Relaxed structures: Ru3Ga

In Ru3Ga, every Ru atom was replaced by Mn, Fe or Os. Each began in the structure of Ru3Ga, and the atoms and the lattice relaxed within its symmetry.

Os3Ga (Fm-3m), unstable to distortion according to a learned potential, relaxed in PBEsol (VASP):
{"group": "Fm-3m", "cell": {"a": 6.089}, "sites": [["Ga", "4a", 0, 0, 0], ["Os", "4b", 0, 0, 0.5], ["Os", "8c", 0.25, 0.25, 0.25]]}

Mn3Ga (Fm-3m), held on the lattice of Ru3Ga, spin-polarized, relaxed in PBEsol (VASP):
{"group": "Fm-3m", "cell": {"a": 6.024}, "sites": [["Ga", "4a", 0, 0, 0], ["Mn", "4b", 0, 0, 0.5], ["Mn", "8c", 0.25, 0.25, 0.25]]}
